Orthorhombic GaAl2As3 from first principles

GaAl2As3 was built from GaAl2P3 (C222; itself made from AlP by substitution) by replacing P by As.

Method
The geometry is from r2SCAN (our DFT code, 500 eV cutoff) under symmetry constraints. Single-point runs followed with the hybrid HSE06 (our DFT code).

Computing times, on virtual CPUs of a shared AMD EPYC server
Method | k-points | One run
r2SCAN (our DFT code) | 5×5×5 | 1.8 min on 1 CPU
mBJ (VASP) | 5×5×5 | not given
B3PW91 (VASP) | 3×3×3 | not given
HSE06 (our DFT code) | 3×3×3 | 64 s on 2 CPUs
One run is the wall time to compute the 12-atom cell from scratch, at fixed geometry with those k-points, plus any analysis of its bands, orbitals and charges, which differs between methods.

For the thermal conductivity, force constants were fitted to randomly displaced supercells, with k-meshes of their own, for the phonons' Boltzmann equation with three-phonon, four-phonon and isotope scattering. The crystal is perfect, ordered and at its 0 K volume, and conduction and scattering by electrons are left out. With r2SCAN or PBEsol, half of about 90 measured crystals came within a fifth and nine in ten within a factor of 2, not counting the softest and most anharmonic, for which no value is given. A random alloy can conduct several times less than an ordered one, and tens of times less if its masses differ widely. A learned potential lacks long-range dipole forces, and is typically 10 to 25% from DFT.

Structure
{"space_group": "C222 (No. 21)", "abc_angstrom": [5.676, 17.026, 5.674], "angles": [90, 90, 90], "sites": [["Al", "4h", 0, 0.1667, 0.5], ["Al", "2c", 0, 0.5, 0.5], ["Al", "2a", 0, 0, 0], ["As", "4k", 0.25, 0.25, 0.2505], ["As", "8l", 0.2498, 0.0832, 0.7495], ["Ga", "4g", 0, 0.3332, 0]]}

Stability
At 0 K, r2SCAN finds no imaginary vibration at the zone centre.

Properties
Method | Band gap (eV) | Formation energy (eV/atom) | Volume per atom (Å³) | Mean lattice thermal conductivity at 300 K (W/(m K))
r2SCAN | 1.76 | −0.573 | 22.85 | 38.1
HSE06 | 2.08 | n/a | n/a | n/a

In r2SCAN the valence edge is mainly As p. vdW-DF3-opt2 typically makes a semiconductor's gap 1.2 eV too narrow. VdW-DF3-opt2 in the program Quantum ESPRESSO disagrees on the band gap, giving 1.08 eV. The machine-learned potential PET-OMAD-S disagrees on the formation energy, giving −0.387 eV/atom.

Experiment
The measured band gap is 2.101 eV at 2 K (Purón et al., 1999; on samples of about this composition whose sites are disordered), while HSE06 gives 2.08 eV.